Computed properties of Na6BiAs (P4/mmm)

Na6BiAs was derived from Cs3Bi (Fm-3m) by replacing 50% of the Bi by As in an ordered pattern, then replacing Cs by Na.

Method
The geometry is from PBE (GPAW, 500 eV cutoff) under symmetry constraints. Single-point runs followed with the hybrid PBE0 (VASP). Values from the machine-learned potential MACE-MPA-0+D3(BJ) and r2SCAN (our DFT code) follow a separate relaxation.

Computing times, on virtual CPUs of a shared Intel Xeon (Granite Rapids) server
Method | k-points | One run
PBE (GPAW) | 5×5×4 | 78 s on 2 CPUs
r2SCAN (our DFT code) | 5×5×4 | not given
PBE0 (VASP) | 3×3×2 | not given
MACE-MPA-0+D3(BJ) | n/a | under 1 s on 1 CPU
One run is the wall time to compute the 8-atom cell from scratch, at fixed geometry with those k-points, plus any analysis of its bands, orbitals and charges, which differs between methods.

Spin-orbit coupling is left out of the properties listed below, though the crystal holds Bi.

Properties
Property | PBE | PBE0 | MACE-MPA-0+D3(BJ) | r2SCAN
Band gap (eV) | 0.00 | 0.89 | n/a | 0.44
Formation energy (eV/atom) | −0.366 | n/a | −0.404 | −0.485
Volume per atom (Å³) | 25.76 | n/a | 23.65 | 24.80
Bulk modulus (GPa) | 21 | n/a | 28 | 24
Harmonic-mean electron mass (m_e) | n/a | n/a | n/a | 0.053
Harmonic-mean hole mass (m_e) | n/a | n/a | n/a | 0.15
Shear modulus (GPa) | n/a | n/a | 15 | 13
Debye temperature from elasticity (K) | n/a | n/a | 230 | 222
Highest TO phonon at Γ (cm⁻¹) | 190 | n/a | 207 | 202

It has no band gap in PBE.

Stability
At 0 K, PBE finds a vibration that is very soft or unstable.

Structure
data_Na6BiAs
_symmetry_space_group_name_H-M 'P4/mmm'
_symmetry_Int_Tables_number 123
_cell_length_a 5.24
_cell_length_b 5.24
_cell_length_c 7.506
_cell_angle_alpha 90
_cell_angle_beta 90
_cell_angle_gamma 90
loop_
_atom_site_label
_atom_site_fract_x
_atom_site_fract_y
_atom_site_fract_z
Na1 0 0.5 0.236
Na2 0 0 0.5
Na3 0.5 0.5 0
As1 0 0 0
Bi1 0.5 0.5 0.5